Relaxed structures: SrPo

In SrPo, a fraction x of the Po atoms was replaced by S. Every composition used one cell of 8 atoms with 4 of these sites, and the atoms and the lattice relaxed.

SrPo (Fm-3m), relaxed in PBEsol+SOC (VASP):
{"group": "Fm-3m", "cell": {"a": 6.777}, "sites": [["Po", "4b", 0, 0, 0.5], ["Sr", "4a", 0, 0, 0]]}

SrPo (Fm-3m), relaxed in rSCAN (VASP):
{"group": "Fm-3m", "cell": {"a": 6.863}, "sites": [["Po", "4b", 0, 0, 0.5], ["Sr", "4a", 0, 0, 0]]}

SrPo (Fm-3m), relaxed in optB88-vdW (CP2K):
{"group": "Fm-3m", "cell": {"a": 6.844}, "sites": [["Po", "4b", 0, 0, 0.5], ["Sr", "4a", 0, 0, 0]]}

Sr4Po3S (Pm-3m), relaxed in optB88-vdW (CP2K):
{"group": "Pm-3m", "cell": {"a": 6.677}, "sites": [["Po", "3d", 0, 0, 0.5], ["S", "1b", 0.5, 0.5, 0.5], ["Sr", "1a", 0, 0, 0], ["Sr", "3c", 0, 0.5, 0.5]]}

Sr2PoS (P4/mmm), relaxed in PBEsol+SOC (VASP):
{"group": "P4/mmm", "cell": {"a": 4.539, "c": 6.427}, "sites": [["Po", "1c", 0.5, 0.5, 0], ["S", "1b", 0, 0, 0.5], ["Sr", "1a", 0, 0, 0], ["Sr", "1d", 0.5, 0.5, 0.5]]}

Sr2PoS (P4/mmm), relaxed in rSCAN (VASP):
{"group": "P4/mmm", "cell": {"a": 4.594, "c": 6.501}, "sites": [["Po", "1c", 0.5, 0.5, 0], ["S", "1b", 0, 0, 0.5], ["Sr", "1a", 0, 0, 0], ["Sr", "1d", 0.5, 0.5, 0.5]]}

Sr2PoS (P4/mmm), relaxed in optB88-vdW (CP2K):
{"group": "P4/mmm", "cell": {"a": 4.588, "c": 6.489}, "sites": [["Po", "1c", 0.5, 0.5, 0], ["S", "1b", 0, 0, 0.5], ["Sr", "1a", 0, 0, 0], ["Sr", "1d", 0.5, 0.5, 0.5]]}

Sr4PoS3 (Pm-3m), relaxed in optB88-vdW (CP2K):
{"group": "Pm-3m", "cell": {"a": 6.277}, "sites": [["Po", "1a", 0, 0, 0], ["S", "3c", 0, 0.5, 0.5], ["Sr", "1b", 0.5, 0.5, 0.5], ["Sr", "3d", 0, 0, 0.5]]}
